Relaxed structures: HfTi5Ga6

One point defect at a time was put into HfTi5Ga6: Ti vacancy (site 1 of 3); Ti-on-Ga antisite (next to 4 Ga, 1 Hf and 7 Ti). The perfect cell has 36 atoms. Its lattice was held, and the atoms relaxed.

A neutral Ti vacancy (site 1 of 3) in HfTi5Ga6 (Immm), 36-atom cell, relaxed in r2SCAN:
{"group": "Immm", "cell": {"a": 7.953, "b": 11.984, "c": 12.01}, "sites": [["Ga", "4e", 0.2451, 0.5, 0.5], ["Ga", "8m", 0.2481, 0, 0.3321], ["Ga", "8n", 0.2451, 0.1653, 0.5], ["Ga", "16o", 0.2479, 0.3323, 0.3308], ["Hf", "2d", 0, 0.5, 0], ["Hf", "4g", 0, 0.1651, 0], ["Ti", "4h", 0, 0.3301, 0.5], ["Ti", "4i", 0, 0, 0.1734], ["Ti", "4j", 0, 0.5, 0.3354], ["Ti", "8l", 0, 0.1619, 0.3377], ["Ti", "8l", 0, 0.3337, 0.1704]]}

A neutral Ti vacancy (site 1 of 3) in HfTi5Ga6 (Immm), 36-atom cell, relaxed in PBEsol:
{"group": "Immm", "cell": {"a": 7.881, "b": 11.905, "c": 11.939}, "sites": [["Ga", "4f", 0.2449, 0, 0.5], ["Ga", "8m", 0.2476, 0.5, 0.3321], ["Ga", "8n", 0.2441, 0.3353, 0.5], ["Ga", "16o", 0.2477, 0.1677, 0.3308], ["Hf", "2a", 0, 0, 0], ["Hf", "4g", 0, 0.3347, 0], ["Ti", "4h", 0, 0.1697, 0.5], ["Ti", "4i", 0, 0, 0.3356], ["Ti", "4j", 0, 0.5, 0.1725], ["Ti", "8l", 0, 0.1662, 0.1702], ["Ti", "8l", 0, 0.3379, 0.3372]]}

A neutral Ti-on-Ga antisite (next to 4 Ga, 1 Hf and 7 Ti) in HfTi5Ga6 (Immm), 36-atom cell, relaxed in r2SCAN:
36
Lattice="0 -7.9528 0 5.9919 3.9764 6.005 -5.9919 3.9764 6.005" pbc="T T T"
Hf 0.003 0.003 0.003
Ga 0.005 -5.948 2.025
Ti -1.977 -3.992 2.005
Ga 0.006 -2.004 2.021
Ti -1.984 0.016 2.053
Ti 1.997 0.001 2.051
Ti 0.011 -3.973 3.949
Ga -1.988 -1.971 3.99
Ga 1.997 -1.973 3.976
Ti -3.995 0.019 4.012
Ti 0.006 -0.001 3.996
Ga -2.025 1.973 3.954
Ga 1.997 1.973 3.975
Hf 1.997 -3.975 5.998
Ga -3.995 -1.952 6.005
Ga 0.036 -1.95 6.043
Ga 3.959 -1.95 6.043
Ti -5.983 -0.003 6.01
Ti -2.006 -0.003 6.01
Ti 1.997 -0.005 5.982
Ga -3.995 1.953 6.011
Ga -0.018 1.951 5.99
Ga 4.013 1.951 5.99
Hf -2 3.979 6.008
Ga -2.002 -1.972 8.03
Ti 1.997 -1.957 8.023
Ti -3.995 0 8.004
Ti -0.02 -0.015 8.01
Ga -2.003 1.973 8.026
Ga 1.997 1.962 8.038
Ti -0.013 3.992 8.058
Ti -2.008 0.004 9.954
Ti 1.997 -0.035 9.975
Ga -0.009 2.005 9.995
Ti -2.004 3.975 10.001
Ga 0.028 5.949 9.959

A neutral Ti-on-Ga antisite (next to 4 Ga, 1 Hf and 7 Ti) in HfTi5Ga6 (Immm), 36-atom cell, relaxed in PBEsol:
36
Lattice="0 -7.8806 0 5.9523 3.9403 5.9697 -5.9523 3.9403 5.9697" pbc="T T T"
Hf 0.002 -7.878 0.002
Ga 0.012 -5.893 2.015
Ti -1.968 -3.965 1.996
Ti 1.984 -3.941 1.989
Ga 0.001 -1.987 2.011
Ti -1.975 0.025 2.037
Ti 1.984 0.001 2.034
Ti 0.012 -3.936 3.931
Ga 1.984 -1.953 3.945
Ga -2.002 1.953 3.936
Ga -1.98 -1.952 3.961
Ti -3.968 0.031 3.983
Ti 0.007 -0.001 3.97
Ga 1.984 1.954 3.955
Hf -1.986 -3.938 5.972
Hf 1.984 -3.931 5.967
Ga -3.968 -1.931 5.963
Ga 0.029 -1.928 5.999
Ga 3.939 -1.928 5.999
Ti -5.945 -0.003 5.974
Ti -1.992 -0.003 5.974
Ti 1.984 -0.011 5.951
Ga -3.968 1.932 5.985
Ga -0.014 1.93 5.96
Ga 3.982 1.93 5.96
Ga -1.996 -1.952 7.985
Ti 1.984 -1.937 7.978
Ti -0.017 -0.025 7.966
Ga 1.984 1.943 7.994
Ga -1.985 1.953 7.981
Ti -0.01 3.965 8.007
Ti -1.996 0.004 9.901
Ti 1.984 -0.048 9.916
Ga -0.004 1.989 9.931
Ti -1.991 3.939 9.94
Ga 0.018 5.893 9.905
